Relaxed structures: FeGa3

The amount of Ge in FeGa3 was varied, by putting it in place of one Ga atom (3-fold site) in cells of 32 and 16 atoms. In each cell the atoms and the lattice relaxed.

Ge substituting for Ga (3-fold site) in FeGa3 (P42/mnm), 4.17% Ge, spin-polarized, relaxed in PBEsol (GPAW):
32
Lattice="-6.1997 6.1997 -0.0285 -6.2109 -6.2109 0 6.2203 -0.0094 6.4776" pbc="T T T"
Fe -4.079 -4.055 0.017
Fe -8.349 -2.143 -0.013
Fe -2.156 -2.132 0.017
Ga -9.317 -0.006 -0.014
Fe -4.068 2.138 -0.013
Ga -6.205 3.106 -0.014
Ge -4.054 -2.157 1.504
Ga -8.321 2.11 1.528
Ga -2.131 2.131 1.525
Ga -4.067 4.067 1.515
Ga -5.244 -5.252 1.701
Ga -7.178 -0.982 1.674
Ga -0.959 -0.967 1.701
Ga -5.229 0.967 1.674
Fe -5.198 -1.013 3.164
Fe 0.972 -0.972 3.243
Ga -3.091 0.017 3.25
Fe -7.144 0.933 3.214
Fe -0.959 0.959 3.233
Ga -6.191 3.085 3.214
Ga -0.017 3.091 3.25
Ga -3.085 6.191 3.214
Ga -0.961 -0.979 4.772
Ga -5.229 0.945 4.756
Ga 0.979 0.961 4.772
Ga -0.945 5.229 4.756
Ga -2.136 -4.075 4.91
Ga -4.054 -2.157 4.911
Ga 2.147 -2.147 4.919
Ga -2.12 2.12 4.939
Ga -0.003 -3.118 6.456
Ga 3.118 0.003 6.456

Ge substituting for Ga (3-fold site) in FeGa3 (P42/mnm), 8.33% Ge, spin-polarized, relaxed in PBEsol (GPAW):
16
Lattice="6.2132 0.0079 0.028 0.0079 6.2132 -0.028 0.0296 -0.0296 6.44" pbc="T T T"
Fe 2.131 2.161 0.018
Fe 4.06 4.09 0.018
Ge 2.16 4.062 1.488
Ga 4.093 2.128 1.555
Ga 0.975 0.962 1.688
Ga 5.259 5.246 1.688
Fe 5.278 0.943 3.247
Fe 1.022 5.2 3.152
Ga 3.132 0.01 3.264
Ga 6.211 3.09 3.264
Ga 0.987 0.94 4.759
Ga 5.282 5.235 4.759
Ga 4.089 2.132 4.916
Ga 2.177 4.044 4.872
Ga 3.126 -0.009 6.446
Ga 6.23 3.095 6.446
